YHfRu2 (P4/mmm)

YHfRu2 was derived from ScHfRu2 (P4/mmm; itself made from ScPt by substitution) by replacing Sc by Y.

Method
The geometry is from PBE (VASP, 500 eV cutoff) under symmetry constraints. Values from the machine-learned potential PET-MAD-S 1.6 follow a separate relaxation.

Computing times, on virtual CPUs of a shared server
Method | k-points | One run
PBE (VASP) | 12×12×6 | 63 s on 2 CPUs
r2SCAN+rVV10 (VASP) | 12×12×6 | 7.1 min on 1 CPU
PET-MAD-S 1.6 | n/a | under 1 s on 1 CPU
One run is the wall time to compute the 4-atom cell from scratch, at fixed geometry with those k-points, plus any analysis of its bands, orbitals and charges, which differs between methods.

The density of states is a broadened average over interpolated bands, and can be 20% or more from the value at the Fermi level itself. The Fermi velocity is from interpolated bands, which at times puts it 10 to 20% too low.

Structure
The crystal is tetragonal (P4/mmm). Its primitive cell in POSCAR format:
YHfRu2
1.0
3.3 0 0
0 3.3 0
0 0 6.7255
Y Ru Hf
1 2 1
Direct
0.5 0.5 0.5
0 0 0.7705
0 0 0.2295
0.5 0.5 0

Properties
Property | PBE | PET-MAD-S 1.6
Formation energy (eV/atom) | −0.552 | −0.642
Volume per atom (Å³) | 18.31 | 18.33
Bulk modulus (GPa) | n/a | 142
Density of states at E_F (states/eV per atom) | 0.41 | n/a
Mean Fermi velocity (10⁵ m/s) | 6.8 | n/a

It has no band gap in PBE.

Stability
At 0 K, PET-MAD-S 1.6 finds no imaginary vibration in a supercell of 16 atoms.